Computed properties of K4Li4SeSTe2 (I4mm)

K4Li4SeSTe2 was derived from K2Li2SeTe (P4mm) by replacing 50% of the Se by S in an ordered pattern.

Method
We optimised the atoms and lattice with plane-wave HSE06 in our DFT code, keeping the symmetry. For comparison we relaxed it with r2SCAN (our DFT code) and the hybrid HSEsol+SOC (our DFT code).

Computing times, on virtual CPUs of a shared AMD EPYC server
Method | k-points | One run
HSE06 (our DFT code) | 4×4×4 | 2.2 min on 2 CPUs
r2SCAN (our DFT code) | 4×4×4 | 63 s on 1 CPU
SCAN (GPAW) | 4×4×4 | not given
HSEsol+SOC (our DFT code) | 3×3×3 | 3.6 min on 8 CPUs
One run is the wall time to compute the 12-atom cell from scratch, at fixed geometry with those k-points, plus any analysis of its bands, orbitals and charges, which differs between methods. Semilocal runs correct the energies, forces and stresses of HSEsol+SOC (our DFT code) for a coarse k-mesh, and a single run's time leaves them out.

The formation energy's elemental references include the S8 molecule. HSEsol is HSE06's screened hybrid on PBEsol in place of PBE.

Structure
The crystal is tetragonal (I4mm). Its primitive cell in fractional coordinates:
a, b, c = 6.528, 6.528, 8.771 Å; α, β, γ = 111.85°, 111.85°, 90°
Li 0.1008 0.085 0.6857
Li 0.585 0.6008 0.6857
Li 0.585 0.085 0.6857
Li 0.1008 0.6008 0.6857
K 0.9987 0.9987 0.9973
K 0.4987 0.4987 0.9973
K 0.1602 0.6602 0.3204
K 0.6592 0.1592 0.3184
S 0.4271 0.9271 0.8541
Se 0.9332 0.4332 0.8665
Te 0.2368 0.2368 0.4736
Te 0.7368 0.7368 0.4736

Properties
Property | HSE06 | r2SCAN | HSEsol+SOC
Band gap (eV) | 3.28 | 3.02 | 3.06
Formation energy (eV/atom) | −1.246 | −1.320 | n/a
Volume per atom (Å³) | 26.48 | 26.50 | 25.65
Bulk modulus (GPa) | n/a | n/a | 25
Harmonic-mean electron mass (m_e) | n/a | 0.311 | 0.292
Shear modulus (GPa) | n/a | n/a | 15

MN12-L in the program VASP has no result, as it failed a test of convergence.

Stability
At 0 K, HSE06 finds no imaginary vibration at the zone centre.